Cubic CoNi5O8 from first principles

The starting structure is that of Fe5ZnO8 (F-43m), with Zn replaced by Co, and Fe replaced by Ni.

VASP relaxed the atoms and the lattice in PBE+U, with PBE PAW potentials (O, Co, Ni_pv), a 520 eV cutoff, Gaussian smearing of 0.05 eV, U = 3.32 eV on Co d, U = 6.2 eV on Ni d and 5×5×5 k-points along the computed cell's own vectors. r2SCAN was run once at that geometry, with no U, from the same starting spins. The spins are collinear and spin–orbit coupling is left out, so no moment has an orbital part. An atom's moment is the part within a sphere round it, so the atoms' moments needn't add up to the cell's. In a test, such moments on V to Ni lay typically 0.2 to 0.4 μB from measured ordered moments. In a test, a search of spin orders like the one below ended with antiparallel spins for three in four known antiferromagnets, and with parallel ones for seven in eight ferromagnets.

Computing times, on virtual CPUs of a shared server
Method | k-points | Work | Runs | Total CPU time
PBE+U (VASP) | 5×5×5 | 1 cell of 14 atoms, relaxed | 28 | 3.8 h
r2SCAN (VASP) | 5×5×5 | 1 cell of 14 atoms, fixed geometry | 1 | 13 min
A total includes any relaxation, mostly from another method's geometry, and further runs for band edges, spin states, other properties or references, whose cells and meshes can differ.

In a metal, r2SCAN tends to overstate moments. The PBE+U formation energy is against the pure elements, each relaxed by the same method but with no U on Co or Ni. It includes the fitted corrections of Wang et al. (2021) that the Materials Project uses: −0.687 eV for each O, −1.638 eV for each Co and −2.541 eV for each Ni. In a test on known compounds, such values lay typically 0.05 eV per atom from measured enthalpies, and over 0.18 in one case of ten. It doesn't show whether the crystal is stable against other compounds.

The crystal is cubic (F-43m). Its 14-atom cell in fractional coordinates:
a, b, c = 5.844, 5.844, 5.844 Å; α, β, γ = 60°, 60°, 60°
O 0.3579 0.8807 0.8807
O 0.8807 0.8807 0.8807
O 0.8807 0.3579 0.8807
O 0.8807 0.8807 0.3579
O 0.3719 0.3719 0.8844
O 0.3719 0.8844 0.3719
O 0.3719 0.3719 0.3719
O 0.8844 0.3719 0.3719
Co 0.5 0.5 0.5
Ni 0.75 0.75 0.75
Ni 0.1245 0.1245 0.6265
Ni 0.1245 0.1245 0.1245
Ni 0.1245 0.6265 0.1245
Ni 0.6265 0.1245 0.1245

Spin moments in μB, in the same order of atoms:
PBE+U: 0.19 0.19 0.19 0.19 0.29 0.29 0.29 0.29 3.04 2.03 −1.59 −1.59 −1.59 −1.59
r2SCAN: 0.11 0.11 0.11 0.11 0.18 0.18 0.18 0.18 2.92 1.80 −1.27 −1.27 −1.27 −1.27

Net spin moment of the 14-atom cell: PBE+U gives 1.00 μB, r2SCAN gives 1.00 μB
Formation energy: PBE+U gives −1.116 eV/atom
Volume: PBE+U gives 10.08 Å³ per atom

In PBE+U the state given has antiparallel spins that don't cancel, and no gap or one of under 0.1 eV. Its spins started with sizes of 0.6 μB on Co and 1 μB on Ni. The crystal was first relaxed from a start with parallel spins, and two other patterns of signs were then tried at that geometry. The lower lay 156 meV per atom of Co or Ni below the first state, so it was relaxed in its turn and is the one given. The first had parallel spins, with a net moment of 11.00 μB for this cell. An order that wasn't tried may lie lower. The relaxation kept the symmetry of the atoms and their starting spins. Any distortions of under 0.02 Å were then averaged out.